Relaxed structures: Ca5MgS6

One point defect at a time was put into Ca5MgS6: Ca vacancy (site 1 of 3); O interstitial; Li interstitial. The perfect cell has 36 atoms. Its lattice was held, and the atoms relaxed.

A neutral Ca vacancy (site 1 of 3) in Ca5MgS6 (C2/m), 36-atom cell, spin-polarized, relaxed in r2SCAN:
{"group": "C2/m", "cell": {"a": 13.177, "b": 11.928, "c": 11.241, "beta": 115.22}, "sites": [["Ca", "4g", 0, 0.3262, 0], ["Ca", "4h", 0, 0.3327, 0.5], ["Ca", "4i", 0.166, 0.5, 0.3324], ["Ca", "8j", 0.1637, 0.1627, 0.8337], ["Ca", "8j", 0.1653, 0.1648, 0.3302], ["Mg", "2c", 0, 0, 0.5], ["Mg", "4i", 0.1726, 0.5, 0.8376], ["S", "4i", 0.0014, 0, 0.2764], ["S", "4i", 0.1643, 0.5, 0.0746], ["S", "4i", 0.1661, 0.5, 0.591], ["S", "8j", 0.0044, 0.3379, 0.753], ["S", "8j", 0.1655, 0.1641, 0.582], ["S", "8j", 0.1768, 0.1626, 0.0881]]}

A neutral Ca vacancy (site 1 of 3) in Ca5MgS6 (C2/m), 36-atom cell, spin-polarized, relaxed in PBEsol:
{"group": "C2/m", "cell": {"a": 13.046, "b": 11.808, "c": 11.13, "beta": 115.23}, "sites": [["Ca", "4g", 0, 0.3258, 0], ["Ca", "4h", 0, 0.3326, 0.5], ["Ca", "4i", 0.1661, 0.5, 0.3323], ["Ca", "8j", 0.1643, 0.163, 0.8344], ["Ca", "8j", 0.1652, 0.1651, 0.33], ["Mg", "2c", 0, 0, 0.5], ["Mg", "4i", 0.1723, 0.5, 0.8372], ["S", "4i", 0.0012, 0, 0.2751], ["S", "4i", 0.1639, 0.5, 0.075], ["S", "4i", 0.1662, 0.5, 0.5901], ["S", "8j", 0.0044, 0.3379, 0.7528], ["S", "8j", 0.1655, 0.1642, 0.582], ["S", "8j", 0.1764, 0.163, 0.0882]]}

A neutral O interstitial in Ca5MgS6 (C2/m), 36-atom cell, relaxed in r2SCAN:
37
Lattice="1.1464 -5.9639 6.4878 1.1464 5.9639 6.4878 -9.1808 0 6.4864" pbc="T T T"
S 0.062 -0.007 4.779
Ca -2.296 0.003 6.446
S -1.123 -1.931 8.09
S -4.662 0.004 8.099
S -7.987 1.925 8.082
S -1.086 1.944 8.093
S -7.969 -1.818 8.59
Ca -0.003 -3.997 9.662
Ca -3.451 -1.987 9.681
Mg 0.001 -0.006 9.681
Mg -6.777 0.159 9.713
Ca -3.429 1.985 9.669
Ca -0.125 3.96 9.783
S 1.065 -1.912 11.19
S -2.223 0.003 11.247
S -5.749 1.905 11.216
S -2.327 -4.045 11.253
S -5.765 -1.933 11.292
S 1.101 1.899 11.3
S -2.384 4.028 11.308
Ca -4.577 -3.962 12.921
Ca -8.036 -1.993 12.925
Ca -1.151 -1.999 12.901
Ca -4.586 -0.005 12.924
Ca -8.034 2.014 12.864
Ca -1.16 1.979 12.947
Ca -4.649 3.957 12.945
Ca -8.022 5.899 12.929
O -6.896 3.953 13.403
S -3.398 -1.925 14.582
S -6.961 0.039 14.585
S -0.085 -0.032 14.603
S -3.434 1.93 14.588
Ca -5.739 -1.974 16.153
Mg -2.307 -0.004 16.176
Ca -5.704 1.9 16.257
S -4.455 -0.007 17.722

A neutral O interstitial in Ca5MgS6 (C2/m), 36-atom cell, relaxed in PBEsol:
37
Lattice="1.1344 -5.904 6.4234 1.1344 5.904 6.4234 -9.0897 0 6.4229" pbc="T T T"
S 0.063 -0.014 4.725
Ca -2.273 0.002 6.379
S -1.114 -1.915 8.007
S -4.606 0.007 8.014
S -7.908 1.913 8
S -1.079 1.924 8.009
S -7.891 -1.793 8.522
Ca -0.002 -3.957 9.564
Ca -3.416 -1.966 9.584
Mg -0.003 -0.005 9.581
Mg -6.704 0.166 9.624
Ca -3.395 1.966 9.574
Ca -0.131 3.916 9.684
S -2.301 -4.002 11.14
S 1.055 -1.898 11.079
S -2.208 0.003 11.14
S -5.683 1.9 11.115
S -5.711 -1.913 11.173
S 1.088 1.88 11.187
S -2.364 3.985 11.201
Ca -7.957 1.99 12.734
Ca -4.532 -3.918 12.792
Ca -7.958 -1.979 12.794
Ca -1.141 -1.983 12.772
Ca -4.542 -0.005 12.795
Ca -1.151 1.961 12.819
Ca -4.604 3.916 12.829
Ca -7.943 5.84 12.806
O -6.834 3.909 13.268
S -3.367 -1.908 14.436
S -6.89 0.035 14.434
S -3.401 1.91 14.446
S -0.082 -0.033 14.453
Ca -5.683 -1.953 15.995
Mg -2.283 -0.004 16.013
Ca -5.65 1.875 16.096
S -4.415 -0.007 17.556

A neutral Li interstitial in Ca5MgS6 (C2/m), 36-atom cell, relaxed in r2SCAN:
37
Lattice="1.1464 -5.9639 6.4878 1.1464 5.9639 6.4878 -9.1808 0 6.4864" pbc="T T T"
Ca -1.176 1.925 3.238
S -3.493 1.874 4.813
S 0.042 -0.052 4.851
S -6.856 -0.052 4.969
Ca 1.108 -2.056 6.524
Ca -2.327 -0.052 6.491
Ca 1.108 1.952 6.524
Ca -2.331 3.908 6.492
Li -6.909 -0.052 7.4
S -7.999 -1.942 8.137
S -4.734 -0.052 8.135
S -7.999 1.837 8.137
S -1.145 -1.974 8.156
S -1.145 1.87 8.156
S -4.569 4.015 8.208
S -1.285 5.912 8.173
Ca -3.462 -2.021 9.729
Mg -0.055 -0.052 9.714
Ca -3.462 1.917 9.729
Ca -0.03 3.935 9.726
Ca -6.914 3.936 9.769
Mg -3.438 5.912 9.759
Mg -6.93 -0.052 10.078
S -5.805 -1.958 11.338
S 1.056 -2.003 11.297
S -2.253 -0.052 11.314
S -5.805 1.854 11.338
S 1.056 1.899 11.297
S -2.347 3.985 11.3
Ca -4.52 -3.835 12.937
Ca 2.043 -0.052 12.922
Ca -4.52 3.731 12.937
Ca -4.603 -0.052 13.025
Ca -1.185 1.951 12.98
S -6.99 -0.052 14.677
S -3.423 1.844 14.695
Ca -5.767 1.923 16.257

A neutral Li interstitial in Ca5MgS6 (C2/m), 36-atom cell, relaxed in PBEsol:
37
Lattice="1.1344 -5.904 6.4234 1.1344 5.904 6.4234 -9.0897 0 6.4229" pbc="T T T"
Ca -1.165 1.903 3.205
S 0.031 -0.052 4.81
S -3.454 1.86 4.768
S -6.787 -0.052 4.917
Ca -2.305 -0.052 6.43
Ca -2.308 3.867 6.429
Ca 1.097 -2.036 6.457
Ca 1.097 1.933 6.457
Li -6.84 -0.052 7.314
S -1.135 -1.958 8.076
S -7.921 -1.924 8.06
S -4.683 -0.052 8.055
S -7.921 1.821 8.06
S -1.135 1.855 8.076
S -4.524 3.973 8.128
S -1.273 5.852 8.09
Ca -3.427 -2.001 9.635
Mg -0.054 -0.052 9.621
Ca -3.427 1.898 9.635
Ca -0.031 3.898 9.629
Ca -6.845 3.897 9.672
Mg -3.415 5.852 9.672
Mg -6.865 -0.052 9.957
S 1.045 -1.988 11.185
S -5.745 -1.945 11.227
S -2.235 -0.052 11.207
S -5.745 1.842 11.227
S 1.045 1.885 11.185
S -2.32 3.941 11.191
Ca -4.473 -3.792 12.811
Ca 2.018 -0.052 12.793
Ca -4.473 3.689 12.811
Ca -4.56 -0.052 12.894
Ca -1.174 1.934 12.853
S -6.917 -0.052 14.528
S -3.39 1.827 14.551
Ca -5.711 1.904 16.096
